Relaxed structures: Sb

In pure Sb, every Sb atom was replaced by Ge, As or Bi. Each began in the structure of Sb, and the atoms and the lattice relaxed within its symmetry.

Sb (Pm-3m), unstable to distortion according to a learned potential, relaxed in revPBE (Quantum ESPRESSO):
{"group": "Pm-3m", "cell": {"a": 3.129}, "sites": [["Sb", "1a", 0, 0, 0]]}

Sb (Pm-3m), unstable to distortion according to a learned potential, relaxed in SCAN (GPAW):
{"group": "Pm-3m", "cell": {"a": 3.072}, "sites": [["Sb", "1a", 0, 0, 0]]}

Ge (Pm-3m), relaxed in r2SCAN (VASP):
{"group": "Pm-3m", "cell": {"a": 2.678}, "sites": [["Ge", "1a", 0, 0, 0]]}

Ge (Pm-3m), relaxed in PBE (ABINIT):
{"group": "Pm-3m", "cell": {"a": 2.717}, "sites": [["Ge", "1a", 0, 0, 0]]}

Ge (Pm-3m), relaxed in revPBE (Quantum ESPRESSO):
{"group": "Pm-3m", "cell": {"a": 2.727}, "sites": [["Ge", "1a", 0, 0, 0]]}

Ge (Pm-3m), relaxed in SCAN (GPAW):
{"group": "Pm-3m", "cell": {"a": 2.674}, "sites": [["Ge", "1a", 0, 0, 0]]}

As (Pm-3m), unstable to distortion according to a learned potential, relaxed in revPBE (Quantum ESPRESSO):
{"group": "Pm-3m", "cell": {"a": 2.755}, "sites": [["As", "1a", 0, 0, 0]]}
